Relaxed structures: BaCaVO4

Biaxial strain was applied to BaCaVO4 in the (100) plane. Positive strain is tensile. The atoms and the rest of the lattice relaxed, so that the only stress is the imposed one.

BaCaVO4 (I4mm), -3% biaxial strain in the (100) plane, spin-polarized, relaxed in PBEsol (VASP):
{"group": "Imm2", "cell": {"a": 3.696, "b": 3.908, "c": 12.318}, "sites": [["Ba", "2a", 0, 0, 0.3511], ["Ca", "2a", 0, 0, 0.6408], ["O", "2a", 0, 0, 0.1548], ["O", "2a", 0, 0, 0.8375], ["O", "2b", 0, 0.5, 0.0085], ["O", "2b", 0, 0.5, 0.5046], ["V", "2a", 0, 0, 0.0027]]}

BaCaVO4 (I4mm), -1.5% biaxial strain in the (100) plane, spin-polarized, relaxed in PBEsol (VASP):
{"group": "Imm2", "cell": {"a": 3.754, "b": 3.856, "c": 12.508}, "sites": [["Ba", "2b", 0, 0.5, 0.3505], ["Ca", "2b", 0, 0.5, 0.6398], ["O", "2a", 0, 0, 0.0075], ["O", "2a", 0, 0, 0.5056], ["O", "2b", 0, 0.5, 0.1543], ["O", "2b", 0, 0.5, 0.8392], ["V", "2b", 0, 0.5, 0.003]]}

BaCaVO4 (I4mm), +1.5% biaxial strain in the (100) plane, spin-polarized, relaxed in PBEsol (VASP):
{"group": "Imm2", "cell": {"a": 3.777, "b": 3.868, "c": 12.889}, "sites": [["Ba", "2b", 0, 0.5, 0.6506], ["Ca", "2b", 0, 0.5, 0.3668], ["O", "2a", 0, 0, 0.4936], ["O", "2a", 0, 0, 0.9925], ["O", "2b", 0, 0.5, 0.1529], ["O", "2b", 0, 0.5, 0.8468], ["V", "2b", 0, 0.5, 0.9969]]}

BaCaVO4 (I4mm), +3% biaxial strain in the (100) plane, spin-polarized, relaxed in PBEsol (VASP):
{"group": "Imm2", "cell": {"a": 3.751, "b": 3.925, "c": 13.08}, "sites": [["Ba", "2a", 0, 0, 0.651], ["Ca", "2a", 0, 0, 0.3714], ["O", "2a", 0, 0, 0.1481], ["O", "2a", 0, 0, 0.8474], ["O", "2b", 0, 0.5, 0.4935], ["O", "2b", 0, 0.5, 0.992], ["V", "2a", 0, 0, 0.9966]]}

BaCaVO4 (I4mm), +3% biaxial strain in the (100) plane, other dimensions held, spin-polarized, relaxed in PBEsol (VASP):
{"group": "Imm2", "cell": {"a": 3.811, "b": 3.925, "c": 13.08}, "sites": [["Ba", "2b", 0, 0.5, 0.6505], ["Ca", "2b", 0, 0.5, 0.3738], ["O", "2a", 0, 0, 0.4929], ["O", "2a", 0, 0, 0.9921], ["O", "2b", 0, 0.5, 0.1467], ["O", "2b", 0, 0.5, 0.8477], ["V", "2b", 0, 0.5, 0.9963]]}
